La4YSc3O12 (P-1)

This crystal was derived from LaScO3 (Pnma) by replacing 25% of the Sc by Y in an ordered pattern.

We optimised the atoms and lattice with plane-wave PBEsol in VASP, keeping the symmetry. We then ran the hybrid HSE06 (VASP) on the result. For comparison we relaxed it with the machine-learned potential MACE-MPA-0.

Computing times, on virtual CPUs of a shared AMD EPYC server
Method | k-points | One run
PBEsol (VASP) | 4×3×4 | 3.6 min on 8 CPUs
r2SCAN (VASP) | 4×3×4 | 15 min on 8 CPUs
HSE06 (VASP) | 2×2×2 | 12 min on 16 CPUs
MACE-MPA-0 | n/a | 1.1 s on 1 CPU
One run is the wall time to compute the 20-atom cell from scratch, at fixed geometry with those k-points, plus any analysis of its bands, orbitals and charges, which differs between methods.

data_La4YSc3O12
_symmetry_space_group_name_H-M 'P-1'
_symmetry_Int_Tables_number 2
_cell_length_a 5.687
_cell_length_b 5.848
_cell_length_c 8.165
_cell_angle_alpha 89.75
_cell_angle_beta 89.79
_cell_angle_gamma 90
loop_
_atom_site_label
_atom_site_fract_x
_atom_site_fract_y
_atom_site_fract_z
O1 0.6089 0.5406 0.2516
O2 0.8895 0.0422 0.2592
O3 0.2953 0.2053 0.4463
O4 0.2056 0.7043 0.4445
O5 0.2051 0.6902 0.0635
O6 0.3132 0.2038 0.063
Y1 0 0 0
Sc1 0.5 0.5 0
Sc2 0.5 0.5 0.5
Sc3 0 0 0.5
La1 0.5131 0.051 0.7439
La2 0.0149 0.4529 0.2565

Band gap (eV): PBEsol gives 3.94, HSE06 gives 5.90
Formation energy (eV/atom): PBEsol gives −3.619, MACE-MPA-0 gives −3.667
Volume per atom (Å³): PBEsol gives 13.58, MACE-MPA-0 gives 14.04
Harmonic-mean electron mass (m_e): PBEsol gives 1.389
Harmonic-mean hole mass (m_e): PBEsol gives 1.46

In PBEsol the gap is nearly direct; the valence edge is mainly O p; the conduction edge is mainly Sc d and La f.

At 0 K, MACE-MPA-0 finds no imaginary vibration in a supercell of 80 atoms. Its PBEsol energy of mixing from LaScO3 and LaYO3 in the Pnma structure is +12 meV/atom.